Relaxed structures: Pt3NiGe4

In Pt3NiGe4, every Ni atom was replaced by Si, Co or Pd. Each began in the structure of Pt3NiGe4, and the atoms and the lattice relaxed within its symmetry.

Pt3NiGe4 (Pm), relaxed in PBEsol:
{"group": "Pm", "cell": {"a": 5.598, "b": 3.651, "c": 6.048, "beta": 90.06}, "sites": [["Ge", "1a", 0.1731, 0, 0.6196], ["Ge", "1a", 0.6873, 0, 0.2769], ["Ge", "1b", 0.2991, 0.5, 0.1], ["Ge", "1b", 0.8209, 0.5, 0.7982], ["Ni", "1a", 0.9995, 0, 0.0026], ["Pt", "1a", 0.5015, 0, 0.893], ["Pt", "1b", 0.4977, 0.5, 0.508], ["Pt", "1b", 0.9942, 0.5, 0.3815]]}

Pt3NiGe4 (Pm), relaxed in r2SCAN+rVV10:
{"group": "Pm", "cell": {"a": 5.603, "b": 3.645, "c": 6.072, "beta": 90.05}, "sites": [["Ge", "1a", 0.1742, 0, 0.621], ["Ge", "1a", 0.6889, 0, 0.2759], ["Ge", "1b", 0.2983, 0.5, 0.1019], ["Ge", "1b", 0.8195, 0.5, 0.7959], ["Ni", "1a", 0.9976, 0, 0.0002], ["Pt", "1a", 0.4996, 0, 0.8955], ["Pt", "1b", 0.4993, 0.5, 0.5065], ["Pt", "1b", 0.996, 0.5, 0.3829]]}

Pt3NiGe4 (Pm), relaxed in HSE06:
{"group": "Pm", "cell": {"a": 5.636, "b": 3.636, "c": 6.062, "beta": 90.13}, "sites": [["Ge", "1a", 0.1745, 0, 0.6204], ["Ge", "1a", 0.6882, 0, 0.2761], ["Ge", "1b", 0.2988, 0.5, 0.1013], ["Ge", "1b", 0.8187, 0.5, 0.7972], ["Ni", "1a", 0.997, 0, 0.0018], ["Pt", "1a", 0.4993, 0, 0.8942], ["Pt", "1b", 0.5003, 0.5, 0.5079], ["Pt", "1b", 0.9966, 0.5, 0.3809]]}

Pt3SiGe4 (Pm), relaxed in PBEsol:
{"group": "Pm", "cell": {"a": 5.325, "b": 3.749, "c": 7.109, "beta": 98.34}, "sites": [["Ge", "1a", 0.2411, 0, 0.3958], ["Ge", "1a", 0.8022, 0, 0.7136], ["Ge", "1b", 0.3211, 0.5, 0.8522], ["Ge", "1b", 0.7417, 0.5, 0.2212], ["Pt", "1a", 0.3985, 0, 0.0787], ["Pt", "1b", 0.0169, 0.5, 0.5495], ["Pt", "1b", 0.5234, 0.5, 0.5558], ["Si", "1a", 0.9285, 0, 0.0536]]}

Pt3SiGe4 (Pm), relaxed in r2SCAN+rVV10:
{"group": "Pm", "cell": {"a": 5.356, "b": 3.752, "c": 7.076, "beta": 98.53}, "sites": [["Ge", "1a", 0.2403, 0, 0.3977], ["Ge", "1a", 0.8041, 0, 0.7134], ["Ge", "1b", 0.3234, 0.5, 0.8519], ["Ge", "1b", 0.7481, 0.5, 0.2182], ["Pt", "1a", 0.3908, 0, 0.0783], ["Pt", "1b", 0.0175, 0.5, 0.5513], ["Pt", "1b", 0.5244, 0.5, 0.5548], ["Si", "1a", 0.9247, 0, 0.0546]]}

Pt3SiGe4 (Pm), relaxed in HSE06:
{"group": "Pm", "cell": {"a": 5.346, "b": 3.753, "c": 7.114, "beta": 98.6}, "sites": [["Ge", "1a", 0.2422, 0, 0.3986], ["Ge", "1a", 0.8042, 0, 0.7129], ["Ge", "1b", 0.3226, 0.5, 0.852], ["Ge", "1b", 0.7518, 0.5, 0.2189], ["Pt", "1a", 0.3884, 0, 0.0789], ["Pt", "1b", 0.0183, 0.5, 0.551], ["Pt", "1b", 0.5247, 0.5, 0.5552], ["Si", "1a", 0.9213, 0, 0.0529]]}

Pt3CoGe4 (Pm), relaxed in r2SCAN:
{"group": "Pm", "cell": {"a": 5.561, "b": 3.64, "c": 6.113, "beta": 90.16}, "sites": [["Co", "1a", 0.9964, 0, 0.9984], ["Ge", "1a", 0.1721, 0, 0.6243], ["Ge", "1a", 0.6911, 0, 0.274], ["Ge", "1b", 0.2906, 0.5, 0.0974], ["Ge", "1b", 0.823, 0.5, 0.7982], ["Pt", "1a", 0.4997, 0, 0.897], ["Pt", "1b", 0.5024, 0.5, 0.5061], ["Pt", "1b", 0.9981, 0.5, 0.3844]]}

Pt3CoGe4 (Pm), relaxed in PBEsol:
{"group": "Pm", "cell": {"a": 5.542, "b": 3.63, "c": 6.063, "beta": 90.17}, "sites": [["Co", "1a", 0.9991, 0, 0.0013], ["Ge", "1a", 0.1708, 0, 0.6232], ["Ge", "1a", 0.6888, 0, 0.2745], ["Ge", "1b", 0.2915, 0.5, 0.0954], ["Ge", "1b", 0.8248, 0.5, 0.8009], ["Pt", "1a", 0.5027, 0, 0.8933], ["Pt", "1b", 0.5, 0.5, 0.5076], ["Pt", "1b", 0.9957, 0.5, 0.3834]]}

Pt3CoGe4 (Pm), relaxed in r2SCAN+rVV10:
{"group": "Pm", "cell": {"a": 5.546, "b": 3.626, "c": 6.084, "beta": 90.17}, "sites": [["Co", "1a", 0.9974, 0, 0.9994], ["Ge", "1a", 0.1711, 0, 0.6243], ["Ge", "1a", 0.6902, 0, 0.2739], ["Ge", "1b", 0.2917, 0.5, 0.0976], ["Ge", "1b", 0.8241, 0.5, 0.7984], ["Pt", "1a", 0.5006, 0, 0.8958], ["Pt", "1b", 0.5012, 0.5, 0.5064], ["Pt", "1b", 0.997, 0.5, 0.3838]]}

Pt3CoGe4 (Pm), relaxed in HSE06:
{"group": "Pm", "cell": {"a": 5.539, "b": 3.635, "c": 6.07, "beta": 90.27}, "sites": [["Co", "1a", 0.997, 0, 0.9995], ["Ge", "1a", 0.1686, 0, 0.6234], ["Ge", "1a", 0.6903, 0, 0.2744], ["Ge", "1b", 0.2946, 0.5, 0.0983], ["Ge", "1b", 0.8252, 0.5, 0.8003], ["Pt", "1a", 0.4995, 0, 0.8949], ["Pt", "1b", 0.5012, 0.5, 0.5082], ["Pt", "1b", 0.9969, 0.5, 0.3808]]}

Pt3PdGe4 (Pm), relaxed in r2SCAN:
{"group": "Pm", "cell": {"a": 5.772, "b": 3.681, "c": 6.163, "beta": 90.09}, "sites": [["Ge", "1a", 0.1837, 0, 0.3876], ["Ge", "1a", 0.6854, 0, 0.7171], ["Ge", "1b", 0.3117, 0.5, 0.8873], ["Ge", "1b", 0.8058, 0.5, 0.2176], ["Pd", "1a", 0.9968, 0, 0.9965], ["Pt", "1a", 0.4954, 0, 0.1061], ["Pt", "1b", 0.4966, 0.5, 0.4961], ["Pt", "1b", 0.998, 0.5, 0.612]]}

Pt3PdGe4 (Pm), relaxed in r2SCAN+rVV10:
{"group": "Pm", "cell": {"a": 5.751, "b": 3.666, "c": 6.136, "beta": 90.08}, "sites": [["Ge", "1a", 0.1825, 0, 0.3875], ["Ge", "1a", 0.6843, 0, 0.7173], ["Ge", "1b", 0.3124, 0.5, 0.8874], ["Ge", "1b", 0.8072, 0.5, 0.2174], ["Pd", "1a", 0.998, 0, 0.9956], ["Pt", "1a", 0.4966, 0, 0.1072], ["Pt", "1b", 0.4956, 0.5, 0.4951], ["Pt", "1b", 0.9968, 0.5, 0.6128]]}

Pt3PdGe4 (Pm), relaxed in HSE06:
{"group": "Pm", "cell": {"a": 5.751, "b": 3.676, "c": 6.13, "beta": 90.07}, "sites": [["Ge", "1a", 0.1826, 0, 0.3889], ["Ge", "1a", 0.6835, 0, 0.7163], ["Ge", "1b", 0.3122, 0.5, 0.889], ["Ge", "1b", 0.8079, 0.5, 0.2159], ["Pd", "1a", 0.9966, 0, 0.9942], ["Pt", "1a", 0.4958, 0, 0.1091], ["Pt", "1b", 0.497, 0.5, 0.4935], ["Pt", "1b", 0.9979, 0.5, 0.6134]]}

Pt3PdGe4 (Pm), held on the lattice of Pt3NiGe4, relaxed in r2SCAN:
{"group": "Pm", "cell": {"a": 5.621, "b": 3.657, "c": 6.103, "beta": 90.04}, "sites": [["Ge", "1a", 0.1791, 0, 0.6125], ["Ge", "1a", 0.6812, 0, 0.283], ["Ge", "1b", 0.3144, 0.5, 0.1113], ["Ge", "1b", 0.8112, 0.5, 0.7835], ["Pd", "1a", 0.0001, 0, 0.0063], ["Pt", "1a", 0.499, 0, 0.8912], ["Pt", "1b", 0.4939, 0.5, 0.5061], ["Pt", "1b", 0.9946, 0.5, 0.3859]]}

Pt3PdGe4 (Pm), held on the lattice of Pt3NiGe4, relaxed in PBEsol:
{"group": "Pm", "cell": {"a": 5.598, "b": 3.651, "c": 6.047, "beta": 90.06}, "sites": [["Ge", "1a", 0.1767, 0, 0.6112], ["Ge", "1a", 0.6791, 0, 0.284], ["Ge", "1b", 0.3157, 0.5, 0.1093], ["Ge", "1b", 0.8141, 0.5, 0.7858], ["Pd", "1a", 0.0028, 0, 0.0087], ["Pt", "1a", 0.5016, 0, 0.8883], ["Pt", "1b", 0.4915, 0.5, 0.5084], ["Pt", "1b", 0.9918, 0.5, 0.3838]]}

Pt3PdGe4 (Pm), held on the lattice of Pt3NiGe4, relaxed in r2SCAN+rVV10:
{"group": "Pm", "cell": {"a": 5.605, "b": 3.644, "c": 6.072, "beta": 90.06}, "sites": [["Ge", "1a", 0.178, 0, 0.6125], ["Ge", "1a", 0.6802, 0, 0.283], ["Ge", "1b", 0.3152, 0.5, 0.1111], ["Ge", "1b", 0.8125, 0.5, 0.7837], ["Pd", "1a", 0.001, 0, 0.0072], ["Pt", "1a", 0.5, 0, 0.8902], ["Pt", "1b", 0.493, 0.5, 0.5069], ["Pt", "1b", 0.9935, 0.5, 0.3851]]}

Pt3PdGe4 (Pm), held on the lattice of Pt3NiGe4, relaxed in HSE06:
{"group": "Pm", "cell": {"a": 5.636, "b": 3.637, "c": 6.062, "beta": 90.13}, "sites": [["Ge", "1a", 0.1787, 0, 0.6117], ["Ge", "1a", 0.6804, 0, 0.2833], ["Ge", "1b", 0.3143, 0.5, 0.1105], ["Ge", "1b", 0.8123, 0.5, 0.7845], ["Pd", "1a", 0.0001, 0, 0.0078], ["Pt", "1a", 0.4993, 0, 0.8892], ["Pt", "1b", 0.4939, 0.5, 0.5081], ["Pt", "1b", 0.9943, 0.5, 0.3847]]}
